Relaxed structures: C8H8OSe2

Hydrostatic pressure was applied to C8H8OSe2. The atoms and the lattice relaxed at each pressure.

C8H8OSe2 (P-1), relaxed in HSE06+D3 (VASP):
{"group": "P-1", "cell": {"a": 7.011, "b": 8.051, "c": 8.209, "alpha": 94.5, "beta": 92.04, "gamma": 113.34}, "sites": [["C", "2i", 0.1983, 0.3562, 0.9266], ["C", "2i", 0.2397, 0.4722, 0.6625], ["C", "2i", 0.2533, 0.5001, 0.837], ["C", "2i", 0.2711, 0.5612, 0.3939], ["C", "2i", 0.299, 0.6124, 0.5632], ["C", "2i", 0.3281, 0.6935, 0.9135], ["C", "2i", 0.391, 0.8067, 0.6361], ["C", "2i", 0.4835, 0.8246, 0.8101], ["H", "2i", 0.1937, 0.7296, 0.9254], ["H", "2i", 0.2066, 0.3701, 0.0596], ["H", "2i", 0.2713, 0.8621, 0.6354], ["H", "2i", 0.3163, 0.6671, 0.3092], ["H", "2i", 0.3769, 0.2042, 0.1935], ["H", "2i", 0.3974, 0.7038, 0.0371], ["H", "2i", 0.4681, 0.036, 0.1342], ["H", "2i", 0.4888, 0.113, 0.4403], ["O", "2i", 0.1956, 0.3969, 0.3358], ["Se", "2i", 0.1015, 0.1216, 0.8253], ["Se", "2i", 0.1384, 0.2335, 0.5622]]}

C8H8OSe2 (P-1), relaxed in r2SCAN+rVV10 (our DFT code):
{"group": "P-1", "cell": {"a": 6.781, "b": 7.958, "c": 8.218, "alpha": 94.9, "beta": 92.53, "gamma": 112.76}, "sites": [["C", "2i", 0.1995, 0.3546, 0.9256], ["C", "2i", 0.2406, 0.4718, 0.6621], ["C", "2i", 0.2542, 0.4996, 0.8362], ["C", "2i", 0.2688, 0.5611, 0.3942], ["C", "2i", 0.2993, 0.6134, 0.5634], ["C", "2i", 0.3287, 0.6952, 0.9143], ["C", "2i", 0.3929, 0.8096, 0.6385], ["C", "2i", 0.4898, 0.8271, 0.813], ["H", "2i", 0.189, 0.732, 0.9232], ["H", "2i", 0.2083, 0.3701, 0.0588], ["H", "2i", 0.2682, 0.8655, 0.6389], ["H", "2i", 0.3121, 0.6669, 0.3093], ["H", "2i", 0.3668, 0.204, 0.1906], ["H", "2i", 0.3983, 0.7056, 0.0392], ["H", "2i", 0.46, 0.032, 0.1301], ["H", "2i", 0.4845, 0.1092, 0.4373], ["O", "2i", 0.1919, 0.3941, 0.3352], ["Se", "2i", 0.1026, 0.1166, 0.8236], ["Se", "2i", 0.1388, 0.2311, 0.5576]]}

C8H8OSe2 (P-1), at 0.5 GPa, relaxed in HSE06+D3 (VASP):
{"group": "P-1", "cell": {"a": 6.867, "b": 7.94, "c": 8.148, "alpha": 94.38, "beta": 92.13, "gamma": 113.3}, "sites": [["C", "2i", 0.1971, 0.3543, 0.9271], ["C", "2i", 0.2396, 0.4726, 0.6612], ["C", "2i", 0.253, 0.5003, 0.837], ["C", "2i", 0.2718, 0.564, 0.391], ["C", "2i", 0.3006, 0.615, 0.5616], ["C", "2i", 0.3273, 0.6959, 0.914], ["C", "2i", 0.3949, 0.8115, 0.6355], ["C", "2i", 0.4876, 0.8286, 0.811], ["H", "2i", 0.1901, 0.7326, 0.9236], ["H", "2i", 0.2048, 0.3682, 0.0611], ["H", "2i", 0.274, 0.8691, 0.6342], ["H", "2i", 0.3175, 0.6716, 0.3058], ["H", "2i", 0.3708, 0.2017, 0.1918], ["H", "2i", 0.3954, 0.7059, 0.0393], ["H", "2i", 0.4621, 0.0301, 0.133], ["H", "2i", 0.4812, 0.1076, 0.4407], ["O", "2i", 0.1947, 0.3977, 0.3322], ["Se", "2i", 0.0999, 0.1171, 0.825], ["Se", "2i", 0.1368, 0.2312, 0.5606]]}

C8H8OSe2 (P-1), at 0.5 GPa, relaxed in r2SCAN+D3(BJ) (our DFT code):
{"group": "P-1", "cell": {"a": 6.694, "b": 7.878, "c": 8.169, "alpha": 94.82, "beta": 92.54, "gamma": 112.77}, "sites": [["C", "2i", 0.1993, 0.3552, 0.9276], ["C", "2i", 0.2407, 0.4733, 0.6624], ["C", "2i", 0.2542, 0.5015, 0.8375], ["C", "2i", 0.2705, 0.5645, 0.3929], ["C", "2i", 0.301, 0.6163, 0.5632], ["C", "2i", 0.3291, 0.6987, 0.9159], ["C", "2i", 0.3966, 0.8142, 0.6385], ["C", "2i", 0.4929, 0.8318, 0.8144], ["H", "2i", 0.1877, 0.7355, 0.9243], ["H", "2i", 0.2083, 0.3708, 0.0614], ["H", "2i", 0.2714, 0.8714, 0.6378], ["H", "2i", 0.3152, 0.6722, 0.3083], ["H", "2i", 0.3619, 0.1991, 0.1884], ["H", "2i", 0.3989, 0.7091, 0.0414], ["H", "2i", 0.4568, 0.0261, 0.1289], ["H", "2i", 0.4781, 0.1044, 0.4369], ["O", "2i", 0.1925, 0.3966, 0.3326], ["Se", "2i", 0.1018, 0.1151, 0.8255], ["Se", "2i", 0.1374, 0.23, 0.5586]]}

C8H8OSe2 (P-1), at 0.5 GPa, relaxed in r2SCAN+rVV10 (our DFT code):
{"group": "P-1", "cell": {"a": 6.653, "b": 7.853, "c": 8.175, "alpha": 94.84, "beta": 92.83, "gamma": 112.52}, "sites": [["C", "2i", 0.1988, 0.3552, 0.9271], ["C", "2i", 0.2415, 0.4737, 0.6624], ["C", "2i", 0.2545, 0.5019, 0.8372], ["C", "2i", 0.2707, 0.5641, 0.3932], ["C", "2i", 0.3019, 0.6169, 0.5633], ["C", "2i", 0.3295, 0.6995, 0.9158], ["C", "2i", 0.3978, 0.8151, 0.639], ["C", "2i", 0.4944, 0.8323, 0.8152], ["H", "2i", 0.1874, 0.7373, 0.9231], ["H", "2i", 0.2076, 0.371, 0.061], ["H", "2i", 0.2721, 0.8734, 0.6377], ["H", "2i", 0.315, 0.6713, 0.3079], ["H", "2i", 0.3597, 0.1997, 0.1868], ["H", "2i", 0.3993, 0.7096, 0.0418], ["H", "2i", 0.4547, 0.025, 0.1279], ["H", "2i", 0.476, 0.1036, 0.4359], ["O", "2i", 0.1919, 0.3951, 0.3337], ["Se", "2i", 0.101, 0.1146, 0.8245], ["Se", "2i", 0.1384, 0.2302, 0.5574]]}

C8H8OSe2 (P-1), at 1 GPa, relaxed in HSE06+D3 (VASP):
{"group": "P-1", "cell": {"a": 6.742, "b": 7.85, "c": 8.112, "alpha": 94.36, "beta": 92.25, "gamma": 113.19}, "sites": [["C", "2i", 0.1968, 0.3533, 0.9282], ["C", "2i", 0.2402, 0.4733, 0.6615], ["C", "2i", 0.2527, 0.501, 0.8379], ["C", "2i", 0.2727, 0.5664, 0.3904], ["C", "2i", 0.3019, 0.6175, 0.5618], ["C", "2i", 0.3274, 0.6983, 0.9154], ["C", "2i", 0.3987, 0.8156, 0.6364], ["C", "2i", 0.4913, 0.8324, 0.813], ["H", "2i", 0.1871, 0.7349, 0.9237], ["H", "2i", 0.2047, 0.3673, 0.0627], ["H", "2i", 0.2761, 0.8745, 0.6337], ["H", "2i", 0.3192, 0.6755, 0.3052], ["H", "2i", 0.3645, 0.1983, 0.1889], ["H", "2i", 0.3955, 0.7081, 0.0417], ["H", "2i", 0.458, 0.025, 0.1307], ["H", "2i", 0.4741, 0.1028, 0.4392], ["O", "2i", 0.1937, 0.3981, 0.331], ["Se", "2i", 0.0995, 0.1138, 0.8252], ["Se", "2i", 0.1365, 0.2297, 0.5601]]}

C8H8OSe2 (P-1), at 1 GPa, relaxed in rVV10 (our DFT code):
{"group": "P-1", "cell": {"a": 6.622, "b": 7.842, "c": 8.147, "alpha": 94.73, "beta": 91.78, "gamma": 112.93}, "sites": [["C", "2i", 0.1984, 0.3523, 0.9302], ["C", "2i", 0.2399, 0.4737, 0.6625], ["C", "2i", 0.2525, 0.5003, 0.8387], ["C", "2i", 0.2728, 0.5688, 0.3905], ["C", "2i", 0.3016, 0.6188, 0.5619], ["C", "2i", 0.3269, 0.6991, 0.9181], ["C", "2i", 0.3979, 0.8183, 0.6381], ["C", "2i", 0.4932, 0.8357, 0.8151], ["H", "2i", 0.1824, 0.7351, 0.9283], ["H", "2i", 0.2076, 0.3683, 0.0652], ["H", "2i", 0.2709, 0.8764, 0.6372], ["H", "2i", 0.3194, 0.6783, 0.3053], ["H", "2i", 0.3576, 0.1935, 0.1877], ["H", "2i", 0.3973, 0.7091, 0.0442], ["H", "2i", 0.4582, 0.0209, 0.1283], ["H", "2i", 0.4729, 0.0987, 0.4381], ["O", "2i", 0.1936, 0.3984, 0.3285], ["Se", "2i", 0.1018, 0.1075, 0.8289], ["Se", "2i", 0.1367, 0.2271, 0.5561]]}

C8H8OSe2 (P-1), at 1 GPa, relaxed in r2SCAN+D3(BJ) (our DFT code):
{"group": "P-1", "cell": {"a": 6.595, "b": 7.802, "c": 8.128, "alpha": 94.69, "beta": 92.59, "gamma": 112.73}, "sites": [["C", "2i", 0.199, 0.3539, 0.9287], ["C", "2i", 0.2411, 0.4739, 0.6624], ["C", "2i", 0.2539, 0.5017, 0.8382], ["C", "2i", 0.2716, 0.5666, 0.3916], ["C", "2i", 0.3024, 0.6185, 0.5627], ["C", "2i", 0.3285, 0.7004, 0.917], ["C", "2i", 0.3996, 0.8178, 0.6386], ["C", "2i", 0.4953, 0.835, 0.8157], ["H", "2i", 0.1848, 0.7372, 0.9244], ["H", "2i", 0.2081, 0.3695, 0.0631], ["H", "2i", 0.2733, 0.8764, 0.6368], ["H", "2i", 0.3172, 0.6757, 0.3068], ["H", "2i", 0.3573, 0.1963, 0.1862], ["H", "2i", 0.3982, 0.7104, 0.0434], ["H", "2i", 0.4543, 0.0218, 0.1275], ["H", "2i", 0.472, 0.1003, 0.4364], ["O", "2i", 0.1923, 0.3973, 0.3311], ["Se", "2i", 0.1019, 0.1121, 0.8259], ["Se", "2i", 0.1369, 0.2287, 0.5583]]}

C8H8OSe2 (P-1), at 1 GPa, relaxed in r2SCAN+rVV10 (our DFT code):
{"group": "P-1", "cell": {"a": 6.565, "b": 7.774, "c": 8.136, "alpha": 94.69, "beta": 93.12, "gamma": 112.39}, "sites": [["C", "2i", 0.1974, 0.3544, 0.9278], ["C", "2i", 0.2414, 0.4745, 0.6621], ["C", "2i", 0.2534, 0.5025, 0.8376], ["C", "2i", 0.2714, 0.5661, 0.3919], ["C", "2i", 0.3032, 0.6191, 0.5628], ["C", "2i", 0.3288, 0.7016, 0.9165], ["C", "2i", 0.4014, 0.8189, 0.6389], ["C", "2i", 0.497, 0.8354, 0.8166], ["H", "2i", 0.1846, 0.7398, 0.9223], ["H", "2i", 0.206, 0.3704, 0.0623], ["H", "2i", 0.2751, 0.879, 0.6358], ["H", "2i", 0.3164, 0.6746, 0.3065], ["H", "2i", 0.3554, 0.1973, 0.184], ["H", "2i", 0.398, 0.7114, 0.0438], ["H", "2i", 0.4514, 0.0207, 0.1264], ["H", "2i", 0.4693, 0.0996, 0.4351], ["O", "2i", 0.1914, 0.3956, 0.3322], ["Se", "2i", 0.0995, 0.1119, 0.8247], ["Se", "2i", 0.1373, 0.2293, 0.5568]]}

C8H8OSe2 (P-1), at 2 GPa, relaxed in HSE06+D3 (VASP):
{"group": "P-1", "cell": {"a": 6.567, "b": 7.704, "c": 8.052, "alpha": 94.09, "beta": 92.89, "gamma": 112.81}, "sites": [["C", "2i", 0.194, 0.3518, 0.9289], ["C", "2i", 0.2401, 0.4746, 0.6608], ["C", "2i", 0.2513, 0.5021, 0.8383], ["C", "2i", 0.2749, 0.5702, 0.3882], ["C", "2i", 0.3048, 0.6215, 0.5608], ["C", "2i", 0.3264, 0.702, 0.9165], ["C", "2i", 0.4049, 0.8223, 0.6365], ["C", "2i", 0.4963, 0.8376, 0.8158], ["H", "2i", 0.1826, 0.7399, 0.9215], ["H", "2i", 0.2011, 0.366, 0.0645], ["H", "2i", 0.281, 0.8845, 0.6309], ["H", "2i", 0.3221, 0.6808, 0.3022], ["H", "2i", 0.3568, 0.1954, 0.1837], ["H", "2i", 0.3938, 0.7115, 0.0449], ["H", "2i", 0.4514, 0.0175, 0.1277], ["H", "2i", 0.4624, 0.0963, 0.4372], ["O", "2i", 0.1944, 0.3996, 0.3282], ["Se", "2i", 0.0971, 0.1092, 0.8251], ["Se", "2i", 0.1345, 0.2277, 0.5588]]}

C8H8OSe2 (P-1), at 2 GPa, relaxed in r2SCAN+D3(BJ) (our DFT code):
{"group": "P-1", "cell": {"a": 6.439, "b": 7.678, "c": 8.072, "alpha": 94.46, "beta": 93.13, "gamma": 112.42}, "sites": [["C", "2i", 0.1972, 0.3529, 0.9299], ["C", "2i", 0.2415, 0.4752, 0.662], ["C", "2i", 0.253, 0.503, 0.8388], ["C", "2i", 0.2735, 0.5701, 0.3897], ["C", "2i", 0.3052, 0.6222, 0.562], ["C", "2i", 0.3273, 0.7036, 0.9179], ["C", "2i", 0.4053, 0.8235, 0.6391], ["C", "2i", 0.5, 0.8393, 0.8183], ["H", "2i", 0.1803, 0.7417, 0.9221], ["H", "2i", 0.2059, 0.3688, 0.0652], ["H", "2i", 0.2779, 0.8852, 0.6346], ["H", "2i", 0.3199, 0.6808, 0.3044], ["H", "2i", 0.3503, 0.1941, 0.1815], ["H", "2i", 0.3959, 0.7131, 0.0463], ["H", "2i", 0.4476, 0.0155, 0.1248], ["H", "2i", 0.4614, 0.0946, 0.4343], ["O", "2i", 0.1919, 0.3985, 0.3287], ["Se", "2i", 0.1004, 0.1085, 0.8263], ["Se", "2i", 0.1361, 0.2271, 0.5576]]}

C8H8OSe2 (P-1), at 2 GPa, relaxed in r2SCAN+rVV10 (our DFT code):
{"group": "P-1", "cell": {"a": 6.416, "b": 7.635, "c": 8.08, "alpha": 94.31, "beta": 94.19, "gamma": 111.74}, "sites": [["C", "2i", 0.193, 0.3543, 0.9288], ["C", "2i", 0.2422, 0.4766, 0.6615], ["C", "2i", 0.2521, 0.5045, 0.838], ["C", "2i", 0.2742, 0.5704, 0.3897], ["C", "2i", 0.3067, 0.6236, 0.5618], ["C", "2i", 0.3277, 0.7058, 0.9174], ["C", "2i", 0.408, 0.8253, 0.6395], ["C", "2i", 0.4982, 0.1602, 0.1799], ["H", "2i", 0.181, 0.7466, 0.9184], ["H", "2i", 0.2001, 0.3706, 0.0641], ["H", "2i", 0.2812, 0.8895, 0.6325], ["H", "2i", 0.319, 0.6802, 0.3035], ["H", "2i", 0.3491, 0.1967, 0.1771], ["H", "2i", 0.3953, 0.7145, 0.0471], ["H", "2i", 0.4444, 0.0144, 0.1226], ["H", "2i", 0.4574, 0.0938, 0.432], ["O", "2i", 0.1925, 0.3977, 0.3294], ["Se", "2i", 0.0952, 0.109, 0.8248], ["Se", "2i", 0.137, 0.2285, 0.5558]]}
